Relaxed structures: Si2Te

In Si2Te at 2 GPa, every Te atom was replaced by S or Se. Each began in the structure of Si2Te, and the atoms and the lattice relaxed at 2 GPa within its symmetry.

Si2Te (Cmcm), at 2 GPa, relaxed in LDA (GPAW):
{"group": "Cmcm", "cell": {"a": 3.874, "b": 19.166, "c": 3.786}, "sites": [["Si", "4c", 0, 0.0351, 0.75], ["Si", "4c", 0, 0.3974, 0.25], ["Te", "4c", 0, 0.3109, 0.75]]}

Si2Te (Cmcm), at 2 GPa, relaxed in vdW-DF-C09 (SIESTA):
{"group": "Cmcm", "cell": {"a": 3.93, "b": 19.497, "c": 3.837}, "sites": [["Si", "4c", 0, 0.035, 0.75], ["Si", "4c", 0, 0.3981, 0.25], ["Te", "4c", 0, 0.3118, 0.75]]}

Si2S (Cmcm), at 2 GPa, relaxed in r2SCAN+rVV10 (our DFT code):
{"group": "Cmcm", "cell": {"a": 3.857, "b": 18.219, "c": 3.454}, "sites": [["S", "4c", 0, 0.3147, 0.75], ["Si", "4c", 0, 0.0406, 0.75], ["Si", "4c", 0, 0.3873, 0.25]]}

Si2S (Cmcm), at 2 GPa, relaxed in rVV10 (our DFT code):
{"group": "Cmcm", "cell": {"a": 3.889, "b": 18.172, "c": 3.499}, "sites": [["S", "4c", 0, 0.3127, 0.75], ["Si", "4c", 0, 0.0408, 0.75], ["Si", "4c", 0, 0.3864, 0.25]]}

Si2S (Cmcm), at 2 GPa, relaxed in LDA (GPAW):
{"group": "Cmcm", "cell": {"a": 3.84, "b": 17.645, "c": 3.44}, "sites": [["S", "4c", 0, 0.3092, 0.75], ["Si", "4c", 0, 0.0418, 0.75], ["Si", "4c", 0, 0.3845, 0.25]]}

Si2S (Cmcm), at 2 GPa, relaxed in vdW-DF-C09 (SIESTA):
{"group": "Cmcm", "cell": {"a": 3.874, "b": 17.866, "c": 3.48}, "sites": [["S", "4c", 0, 0.3085, 0.75], ["Si", "4c", 0, 0.0418, 0.75], ["Si", "4c", 0, 0.3844, 0.25]]}

Si2Se (Cmcm), at 2 GPa, relaxed in r2SCAN+rVV10 (our DFT code):
{"group": "Cmcm", "cell": {"a": 3.872, "b": 18.829, "c": 3.588}, "sites": [["Se", "4c", 0, 0.315, 0.25], ["Si", "4c", 0, 0.0381, 0.25], ["Si", "4c", 0, 0.3923, 0.75]]}

Si2Se (Cmcm), at 2 GPa, relaxed in rVV10 (our DFT code):
{"group": "Cmcm", "cell": {"a": 3.906, "b": 18.791, "c": 3.647}, "sites": [["Se", "4c", 0, 0.3127, 0.75], ["Si", "4c", 0, 0.0381, 0.75], ["Si", "4c", 0, 0.3915, 0.25]]}

Si2Se (Cmcm), at 2 GPa, relaxed in LDA (GPAW):
{"group": "Cmcm", "cell": {"a": 3.853, "b": 18.214, "c": 3.576}, "sites": [["Se", "4c", 0, 0.3094, 0.25], ["Si", "4c", 0, 0.0391, 0.25], ["Si", "4c", 0, 0.3896, 0.75]]}

Si2Se (Cmcm), at 2 GPa, relaxed in vdW-DF-C09 (SIESTA):
{"group": "Cmcm", "cell": {"a": 3.89, "b": 18.542, "c": 3.621}, "sites": [["Se", "4c", 0, 0.31, 0.75], ["Si", "4c", 0, 0.039, 0.75], ["Si", "4c", 0, 0.3901, 0.25]]}
